HfTi3S8 (I-42m)

HfTi3S8 was derived from HfZr3O8 (I-42m; itself made from ZrO2 by substitution) by replacing O by S, then replacing Zr by Ti.

We optimised the atoms and lattice with plane-wave PBE, keeping the symmetry. We then ran r2SCAN on the result. For comparison we relaxed it with the machine-learned potential PET-OMat-S.

Computing times, on virtual CPUs of a shared Intel Xeon (Granite Rapids) server
Method | k-points | One run
PBE | 7×7×7 | 3.1 min on 1 CPU
r2SCAN | 7×7×7 | 1.8 min on 1 CPU
PET-OMat-S | n/a | under 1 s on 1 CPU
One run is the wall time to compute the 12-atom cell from scratch, at fixed geometry with those k-points, plus any analysis of its bands, orbitals and charges, which differs between methods.

A machine-learned potential finds that this structure, once disturbed, distorts and gains at least 189 meV per atom. The formation energy's elemental references include the S8 molecule.

The crystal is tetragonal (I-42m). Its primitive cell in POSCAR format:
HfTi3S8
1.0
-3.013 3.013 6.3572
3.013 -3.013 6.3572
3.013 3.013 -6.3572
S Ti Hf
8 3 1
Direct
0.1339 0.6761 0
0.4669 0.8657 0
0.8661 0.8661 0.5422
0.5331 0.5331 0.3988
0.6761 0.1339 0
0.8657 0.4669 0
0.3239 0.3239 0.4578
0.1343 0.1343 0.6012
0.75 0.25 0.5
0 0 0
0.25 0.75 0.5
0.5 0.5 0

Hf has 8 S at 2.61 to 2.71 Å.

At 0 K, PET-OMat-S finds it unstable, with imaginary vibration at the zone centre (down to 97i cm⁻¹).

Band gap (eV): PBE gives 0.33, r2SCAN gives 0.52
Formation energy (eV/atom): PBE gives −1.075, PET-OMat-S gives −1.061
Volume per atom (Å³): PBE gives 19.24, PET-OMat-S gives 19.22
Harmonic-mean electron mass (m_e): PBE gives 0.252
Harmonic-mean hole mass (m_e): PBE gives 0.39

In PBE the gap is indirect; the valence edge is mainly S p; the conduction edge is mainly Ti d.